Orthorhombic Sc6Ru3Au2 from first principles

Sc6Ru3Au2 was modelled from Sc6Ir5 (Immm) by replacing 60% of the Ir by Ru in an ordered pattern, then replacing Ir by Pd, then replacing Pd by Au.

The geometry is from r2SCAN (our DFT code, 500 eV cutoff) under symmetry constraints. Values from the hybrid HSE06 (our DFT code) and PBEsol (GPAW) follow a separate relaxation.

Computing times, on virtual CPUs of a shared AMD EPYC server
Method | k-points | One run
r2SCAN (our DFT code) | 7×7×7 | 98 s on 1 CPU
r2SCAN (VASP) | 7×7×7 | not given
PBEsol (GPAW) | 7×7×7 | not given
TM (VASP) | 7×7×7 | not given
r2SCAN+SOC (our DFT code) | 7×7×7 | 83 s on 4 CPUs
HSE06 (our DFT code) | 7×7×7 | 71 s on 12 CPUs
PBEsol+DMFT (w2dynamics) | 8×8×8 | not given
One run is the wall time to compute the 11-atom cell from scratch, at fixed geometry with those k-points, plus any analysis of its bands, orbitals and charges, which differs between methods. DMFT's k-points and times are for primitive cells, which can have fewer atoms, and one run covers its bands and all the iterations of its loop.

HSE06 tends to make a metal's bands too wide and its moments too large, so a GGA is often nearer to measurement. The density of states is a broadened average over interpolated bands, and can be 20% or more from the value at the Fermi level itself.

The crystal is orthorhombic (Immm). Its primitive cell in JSON:
{"lattice_angstrom": [[-4.6048, 0.0, 0.0], [0.0, 6.427, 0.0], [2.3024, -3.2135, -6.8659]], "species": ["Sc", "Sc", "Sc", "Sc", "Sc", "Sc", "Ru", "Ru", "Ru", "Au", "Au"], "fractional": [[0.0, 0.2655, 0.0], [0.0, 0.7345, 0.0], [0.6597, 0.9003, 0.3195], [0.3403, 0.0997, 0.6805], [0.6597, 0.4191, 0.3195], [0.3403, 0.5809, 0.6805], [0.5, 0.0, 0.0], [0.173, 0.673, 0.3459], [0.827, 0.327, 0.6541], [0.8355, 0.8355, 0.6711], [0.1645, 0.1645, 0.3289]]}

Property | r2SCAN | HSE06 | PBEsol
Formation energy (eV/atom) | −0.641 | −0.685 | −0.581
Volume per atom (Å³) | 18.47 | 18.41 | 18.05
Density of states within 0.4 eV of E_F (states/eV per atom) | 0.48 | 0.39 | 0.51

It has no band gap in r2SCAN. It has none in HSE06 either. Dynamical mean-field theory (PBEsol+DMFT in w2dynamics; U = 4.7 eV and J = 0.62 eV on Ru d) describes the paramagnet at 600 K. Such results depend on U and J. The paramagnet is a Fermi liquid. It has a mass enhancement of 1.0 and no large unscreened d moment.

At 0 K, the machine-learned potential PET-OMat-S finds no imaginary vibration in a supercell of 44 atoms.